Relaxed structures: IrTe2

A uniaxial stress strained IrTe2 along [11-20]. Positive strain is tensile. The atoms and the rest of the lattice relaxed, so that the only stress is the imposed one.

IrTe2 (P-3m1), +0.75% uniaxial strain along [11-20], relaxed in PBE+D3(BJ) (VASP):
{"group": "C2/m", "cell": {"a": 6.795, "b": 3.969, "c": 5.28, "beta": 90.25}, "sites": [["Ir", "2a", 0, 0, 0], ["Te", "4i", 0.1658, 0.5, 0.2595]]}

IrTe2 (P-3m1), +1.5% uniaxial strain along [11-20], relaxed in PBE+D3(BJ) (VASP):
{"group": "C2/m", "cell": {"a": 6.769, "b": 3.998, "c": 5.271, "beta": 90.52}, "sites": [["Ir", "2a", 0, 0, 0], ["Te", "4i", 0.165, 0.5, 0.2591]]}

IrTe2 (P-3m1), +2.25% uniaxial strain along [11-20], relaxed in PBE+D3(BJ) (VASP):
{"group": "C2/m", "cell": {"a": 6.744, "b": 4.028, "c": 5.261, "beta": 90.77}, "sites": [["Ir", "2a", 0, 0, 0], ["Te", "4i", 0.1642, 0.5, 0.2587]]}

IrTe2 (P-3m1), +2.25% uniaxial strain along [11-20], other dimensions held, relaxed in PBE+D3(BJ) (VASP):
{"group": "C2/m", "cell": {"a": 6.823, "b": 4.028, "c": 5.289, "beta": 90.0}, "sites": [["Ir", "2a", 0, 0, 0], ["Te", "4i", 0.1634, 0.5, 0.2559]]}
